Relaxed structures: InAlN2

The amount of Zn in InAlN2 was varied, by putting it in place of one In atom (site 2 of 3) in cells of 36 and 24 atoms. In each cell the atoms and the lattice relaxed.

Zn substituting for In (site 2 of 3) in InAlN2 (P3m1), 11.1% Zn, spin-polarized, relaxed in PBEsol (VASP):
{"group": "P31m", "cell": {"a": 5.695, "c": 16.201}, "sites": [["Al", "1a", 0, 0, 0.6661], ["Al", "2b", "1/3", "2/3", 0.6654], ["Al", "3c", 0, 0.6659, 0.8146], ["Al", "3c", 0, 0.6713, 0.5166], ["In", "1a", 0, 0, 0.9834], ["In", "2b", "1/3", "2/3", 0.3524], ["In", "2b", "1/3", "2/3", 0.9858], ["In", "3c", 0, 0.6701, 0.1724], ["N", "1a", 0, 0, 0.1145], ["N", "1a", 0, 0, 0.4828], ["N", "1a", 0, 0, 0.7832], ["N", "2b", "1/3", "2/3", 0.1175], ["N", "2b", "1/3", "2/3", 0.4861], ["N", "2b", "1/3", "2/3", 0.7825], ["N", "3c", 0, 0.6649, 0.9314], ["N", "3c", 0, 0.6673, 0.6338], ["N", "3c", 0, 0.6848, 0.303], ["Zn", "1a", 0, 0, 0.3555]]}

Zn substituting for In (site 2 of 3) in InAlN2 (P3m1), 16.7% Zn, relaxed in PBEsol (VASP):
24
Lattice="1.6446 -2.8485 0 1.6446 2.8485 0 0 0 32.1652" pbc="T T T"
N 1.645 0.95 2.038
In 0 0 2.96
N 0 0 5.078
Zn 1.645 0.95 5.722
N 1.645 0.95 7.748
Al 0 0 8.17
N 0 0 10.097
Al 1.645 0.95 10.55
N 1.645 0.95 12.464
Al 0 0 12.946
N 0 0 14.851
In 1.645 0.95 15.698
N 1.645 0.95 17.845
In 0 0 18.712
N 0 0 20.853
In 1.645 0.95 21.725
N 1.645 0.95 23.911
Al 0 0 24.453
N 0 0 26.337
Al 1.645 0.95 26.891
N 1.645 0.95 28.773
Al 0 0 29.326
N 0 0 31.198
In 1.645 0.95 32.081
